Relaxed structures: La2BiO5

One point defect at a time was put into La2BiO5: O vacancy (site 4 of 5); O interstitial. The perfect cell has 32 atoms. Its lattice was held, and the atoms relaxed.

La2BiO5 (P1), relaxed in HSE06:
32
Lattice="-5.2339 5.6426 0.1674 -5.9439 -5.6678 0.0844 0.0142 -2.902 8.4785" pbc="T T T"
O -7.145 -3.804 1.326
O -4.056 -2.005 1.271
O -9.644 -2.018 1.397
O -6.79 1.851 1.367
La -5.561 -2.921 3.035
La -5.206 2.735 3.077
Bi -2.581 -0.09 3.304
Bi -8.17 -0.102 3.43
O -4.259 -4.338 4.206
O -1.218 -1.513 4.163
O -3.904 1.318 4.247
O -6.807 -1.525 4.288
O -7.093 -4.438 4.422
O -3.966 -1.427 4.377
O -9.555 -1.439 4.503
O -6.738 1.217 4.463
La -2.704 -2.938 5.719
La -5.676 -5.772 5.783
La -8.293 -2.951 5.845
La -5.321 -0.117 5.825
O -1.258 -1.463 7.029
O -4.092 -4.437 7.066
O -3.737 1.218 7.108
O -6.847 -1.475 7.154
O -7.018 -4.395 7.701
O -3.894 -1.527 7.656
O -6.663 1.26 7.742
O -9.483 -1.54 7.782
Bi -8.413 -5.801 8.4
Bi -8.058 -0.146 8.442
La -5.437 -2.969 8.534
La -11.026 -2.981 8.66

La2BiO5 (started in P1), relaxed in PBEsol:
{"group": "C2", "cell": {"a": 5.645, "b": 16.882, "c": 5.585, "beta": 93.47}, "sites": [["Bi", "2a", 0, 0.5042, 0], ["Bi", "2a", 0, 0.8012, 0], ["La", "2a", 0, 0.1566, 0], ["La", "2b", 0, 0.317, 0.5], ["La", "2b", 0, 0.655, 0.5], ["La", "2b", 0, 0.9938, 0.5], ["O", "4c", 0.1645, 0.4176, 0.233], ["O", "4c", 0.2382, 0.7381, 0.7583], ["O", "4c", 0.2419, 0.5777, 0.2405], ["O", "4c", 0.2478, 0.5467, 0.7603], ["O", "4c", 0.2494, 0.2457, 0.745]]}

La2BiO5 (started in P1), relaxed in r2SCAN:
{"group": "C2", "cell": {"a": 5.684, "b": 17.007, "c": 5.613, "beta": 93.78}, "sites": [["Bi", "2b", 0, 0.524, 0.5], ["Bi", "2b", 0, 0.8199, 0.5], ["La", "2a", 0, 0.0125, 0], ["La", "2a", 0, 0.3372, 0], ["La", "2a", 0, 0.6743, 0], ["La", "2b", 0, 0.1758, 0.5], ["O", "4c", 0.1603, 0.4384, 0.7336], ["O", "4c", 0.2352, 0.7576, 0.2615], ["O", "4c", 0.2384, 0.5974, 0.7374], ["O", "4c", 0.2479, 0.5643, 0.2615], ["O", "4c", 0.2496, 0.2656, 0.2448]]}

A neutral O vacancy (site 4 of 5) in La2BiO5 (P1), 32-atom cell, relaxed in HSE06:
31
Lattice="-5.2339 5.6426 0.1674 -5.9439 -5.6678 0.0844 0.0142 -2.902 8.4785" pbc="T T T"
La -5.91 -5.64 0.198
O -4.011 -1.994 1.249
O -6.999 -3.889 1.388
O -6.757 1.795 1.36
O -10.182 -1.477 1.706
La -5.479 -2.911 3.017
La -5.214 2.764 3.128
Bi -8.22 -0.13 3.368
Bi -2.626 -0.017 3.389
O -1.28 -1.472 4.13
O -4.24 -4.358 4.179
O -6.806 -1.556 4.306
O -3.995 -1.444 4.326
O -7.054 -4.413 4.392
O -6.752 1.184 4.407
O -9.528 -1.448 4.533
O -3.867 1.321 4.647
La -2.708 -2.971 5.707
La -5.661 -5.773 5.764
La -8.179 -2.874 5.798
La -5.421 -0.215 5.76
O -4.011 -4.552 7.035
O -1.232 -1.498 6.977
O -6.848 -1.475 7.155
O -4.015 -1.607 7.372
O -6.973 -4.343 7.476
O -6.575 1.211 7.685
O -9.429 -1.67 7.823
Bi -8.236 -5.918 8.385
Bi -8.02 -0.186 8.44
La -5.409 -2.964 8.461

A neutral O vacancy (site 4 of 5) in La2BiO5 (P1), 32-atom cell, relaxed in PBEsol:
31
Lattice="-5.2413 5.6343 0.1675 -5.9261 -5.635 0.0843 0.0191 -2.8912 8.4178" pbc="T T T"
La -11.108 0.003 0.349
O -4.05 -1.932 1.276
O -6.81 1.775 1.413
O -6.98 -4.027 1.466
O -10.031 -1.653 1.501
La -5.484 -2.886 3.015
La -5.187 2.76 3.098
Bi -8.19 -0.068 3.321
Bi -2.625 0.01 3.331
O -1.261 -1.453 4.066
O -4.224 -4.314 4.169
O -6.805 -1.507 4.281
O -4.002 -1.431 4.313
O -7.032 -4.351 4.38
O -6.72 1.233 4.373
O -9.551 -1.422 4.457
O -3.883 1.356 4.611
La -5.662 -5.741 5.734
La -2.688 -2.925 5.669
La -5.405 -0.182 5.73
La -8.183 -2.827 5.759
O -1.173 -1.543 6.936
O -4.04 -4.464 6.995
O -6.815 -1.467 7.115
O -3.991 -1.536 7.343
O -6.99 -4.301 7.423
O -6.579 1.24 7.611
O -9.447 -1.621 7.717
Bi -8.24 -5.911 8.407
La -5.419 -2.939 8.405
Bi -8.033 -0.147 8.396

A neutral O vacancy (site 4 of 5) in La2BiO5 (P1), 32-atom cell, relaxed in r2SCAN:
31
Lattice="-5.2518 5.6564 0.168 -5.9713 -5.6881 0.0849 0.0119 -2.9105 8.4802" pbc="T T T"
La -5.957 -5.644 0.212
O -4.042 -1.99 1.263
O -7.085 -3.881 1.403
O -6.792 1.79 1.391
O -10.2 -1.516 1.663
La -5.513 -2.921 3.02
La -5.216 2.758 3.119
Bi -8.239 -0.136 3.353
Bi -2.639 -0.019 3.376
O -1.28 -1.481 4.112
O -4.252 -4.378 4.169
O -6.833 -1.561 4.325
O -4.014 -1.454 4.327
O -7.079 -4.429 4.383
O -6.763 1.185 4.401
O -9.567 -1.467 4.515
O -3.876 1.318 4.663
La -2.713 -2.981 5.703
La -5.686 -5.801 5.763
La -8.216 -2.89 5.81
La -5.435 -0.214 5.779
O -4.027 -4.566 7.03
O -1.241 -1.5 6.975
O -6.873 -1.487 7.17
O -4.03 -1.622 7.391
O -6.982 -4.354 7.473
O -6.593 1.223 7.684
O -9.488 -1.683 7.819
Bi -8.305 -5.914 8.378
Bi -8.054 -0.191 8.448
La -5.427 -2.989 8.489

A neutral O interstitial in La2BiO5 (P1), 32-atom cell, relaxed in HSE06:
33
Lattice="-5.2339 5.6426 0.1674 -5.9439 -5.6678 0.0844 0.0142 -2.902 8.4785" pbc="T T T"
La -5.489 -0.038 0.153
La -10.837 -0.01 0.439
O -3.982 -1.813 1.231
O -7.145 -3.819 1.419
O -6.661 2.178 1.41
O -9.532 -2.032 1.586
O -6.722 -0.797 1.97
O -4.32 -4.857 2.365
La -5.535 -2.787 2.921
La -5.197 2.767 3.109
Bi -8.052 -0.281 3.403
Bi -2.534 -0.073 3.44
O -1.166 -1.529 4.306
O -3.925 1.333 4.369
O -6.993 -4.424 4.515
O -6.806 -1.573 4.491
O -3.946 -1.479 4.489
O -9.478 -1.291 4.528
O -7.051 1.178 4.467
La -5.696 -5.816 5.96
La -8.237 -2.944 5.952
La -2.573 -2.811 5.961
La -5.305 -0.1 5.953
O -4.067 -4.377 6.946
O -1.116 -1.482 7.184
O -6.805 -1.447 7.253
O -3.705 1.271 7.266
O -6.989 -4.434 7.616
O -3.808 -1.44 7.719
O -9.413 -1.446 7.827
O -6.597 1.329 7.764
Bi -8.356 -5.74 8.533
Bi -7.996 -0.037 8.481

A neutral O interstitial in La2BiO5 (P1), 32-atom cell, relaxed in PBEsol:
33
Lattice="-5.2413 5.6343 0.1675 -5.9261 -5.635 0.0843 0.0191 -2.8912 8.4178" pbc="T T T"
La -5.457 -0.026 0.14
La -10.849 0.02 0.441
O -3.932 -1.749 1.278
O -6.608 2.19 1.405
O -7.154 -3.856 1.46
O -9.438 -1.918 1.668
O -6.665 -0.819 1.927
O -4.333 -4.794 2.31
La -5.522 -2.772 2.934
La -5.208 2.759 3.114
Bi -8.078 -0.304 3.322
Bi -2.541 -0.061 3.385
O -1.176 -1.519 4.278
O -7.045 1.193 4.41
O -3.927 1.335 4.361
O -6.951 -4.368 4.468
O -6.813 -1.557 4.475
O -3.974 -1.492 4.451
O -9.512 -1.297 4.504
La -5.681 -5.778 5.906
La -8.235 -2.922 5.914
La -2.571 -2.798 5.901
La -5.318 -0.091 5.901
O -4.071 -4.333 6.91
O -1.104 -1.484 7.14
O -6.791 -1.451 7.204
O -3.726 1.285 7.24
O -6.957 -4.389 7.526
O -3.816 -1.425 7.645
O -9.428 -1.427 7.746
O -6.576 1.349 7.669
Bi -7.988 -0.017 8.426
Bi -8.324 -5.694 8.491

A neutral O interstitial in La2BiO5 (P1), 32-atom cell, relaxed in r2SCAN:
33
Lattice="-5.2518 5.6564 0.168 -5.9713 -5.6881 0.0849 0.0119 -2.9105 8.4802" pbc="T T T"
La -5.5 -0.037 0.156
La -10.892 -0.013 0.452
O -3.986 -1.806 1.251
O -7.175 -3.859 1.441
O -6.673 2.169 1.414
O -9.532 -2.008 1.629
O -6.731 -0.822 1.959
O -4.346 -4.858 2.35
La -5.552 -2.804 2.94
La -5.223 2.765 3.114
Bi -8.097 -0.306 3.383
Bi -2.548 -0.07 3.42
O -1.181 -1.53 4.301
O -3.938 1.333 4.38
O -7.019 -4.433 4.499
O -6.841 -1.585 4.503
O -3.975 -1.49 4.48
O -9.537 -1.313 4.528
O -7.077 1.179 4.454
La -5.723 -5.833 5.954
La -8.281 -2.961 5.957
La -2.589 -2.822 5.954
La -5.333 -0.101 5.953
O -4.089 -4.388 6.943
O -1.124 -1.485 7.185
O -6.837 -1.458 7.253
O -3.727 1.274 7.277
O -7.01 -4.441 7.607
O -3.832 -1.445 7.725
O -9.468 -1.462 7.822
O -6.617 1.335 7.762
Bi -8.384 -5.758 8.543
Bi -8.03 -0.044 8.483
